Relaxed structures: CoAuB2

In CoAuB2, every Au atom was replaced by Ag or Cd. Each began in the structure of CoAuB2, and the atoms and the lattice relaxed within its symmetry.

CoAgB2 (Amm2), unstable to distortion according to a learned potential, relaxed in PBEsol (VASP):
{"group": "Amm2", "cell": {"a": 2.978, "b": 3.038, "c": 8.659}, "sites": [["Ag", "2b", 0.5, 0, 0.8341], ["B", "2a", 0, 0, 0.4744], ["B", "2b", 0.5, 0, 0.5708], ["Co", "2a", 0, 0, 0.1207]]}
